Relaxed structures: SnGe15

In SnGe15, every Sn atom was replaced by Si or Pb. Each began in the structure of SnGe15, and the atoms and the lattice relaxed within its symmetry.

SiGe15 (P3m1), relaxed in r2SCAN:
{"group": "P3m1", "cell": {"a": 3.984, "c": 26.324}, "sites": [["Ge", "1a", 0, 0, 0.1075], ["Ge", "1a", 0, 0, 0.2648], ["Ge", "1a", 0, 0, 0.3586], ["Ge", "1a", 0, 0, 0.5157], ["Ge", "1a", 0, 0, 0.6095], ["Ge", "1a", 0, 0, 0.7666], ["Ge", "1a", 0, 0, 0.8604], ["Ge", "1b", "1/3", "2/3", 0.1395], ["Ge", "1b", "1/3", "2/3", 0.2331], ["Ge", "1b", "1/3", "2/3", 0.3903], ["Ge", "1b", "1/3", "2/3", 0.484], ["Ge", "1b", "1/3", "2/3", 0.6412], ["Ge", "1b", "1/3", "2/3", 0.7349], ["Ge", "1b", "1/3", "2/3", 0.8921], ["Ge", "1b", "1/3", "2/3", 0.986], ["Si", "1a", 0, 0, 0.0157]]}

SiGe15 (P3m1), relaxed in PBEsol:
{"group": "P3m1", "cell": {"a": 3.986, "c": 26.283}, "sites": [["Ge", "1a", 0, 0, 0.1074], ["Ge", "1a", 0, 0, 0.2647], ["Ge", "1a", 0, 0, 0.3585], ["Ge", "1a", 0, 0, 0.5157], ["Ge", "1a", 0, 0, 0.6095], ["Ge", "1a", 0, 0, 0.7667], ["Ge", "1a", 0, 0, 0.8605], ["Ge", "1b", "1/3", "2/3", 0.1393], ["Ge", "1b", "1/3", "2/3", 0.2331], ["Ge", "1b", "1/3", "2/3", 0.3902], ["Ge", "1b", "1/3", "2/3", 0.484], ["Ge", "1b", "1/3", "2/3", 0.6412], ["Ge", "1b", "1/3", "2/3", 0.735], ["Ge", "1b", "1/3", "2/3", 0.8922], ["Ge", "1b", "1/3", "2/3", 0.9862], ["Si", "1a", 0, 0, 0.0156]]}

PbGe15 (P3m1), relaxed in PBEsol:
{"group": "P3m1", "cell": {"a": 4.046, "c": 26.863}, "sites": [["Ge", "1a", 0, 0, 0.1193], ["Ge", "1a", 0, 0, 0.2713], ["Ge", "1a", 0, 0, 0.3634], ["Ge", "1a", 0, 0, 0.5156], ["Ge", "1a", 0, 0, 0.6077], ["Ge", "1a", 0, 0, 0.76], ["Ge", "1a", 0, 0, 0.852], ["Ge", "1b", "1/3", "2/3", 0.1491], ["Ge", "1b", "1/3", "2/3", 0.2413], ["Ge", "1b", "1/3", "2/3", 0.3934], ["Ge", "1b", "1/3", "2/3", 0.4856], ["Ge", "1b", "1/3", "2/3", 0.6378], ["Ge", "1b", "1/3", "2/3", 0.7299], ["Ge", "1b", "1/3", "2/3", 0.8821], ["Ge", "1b", "1/3", "2/3", 0.9733], ["Pb", "1a", 0, 0, 0.0181]]}
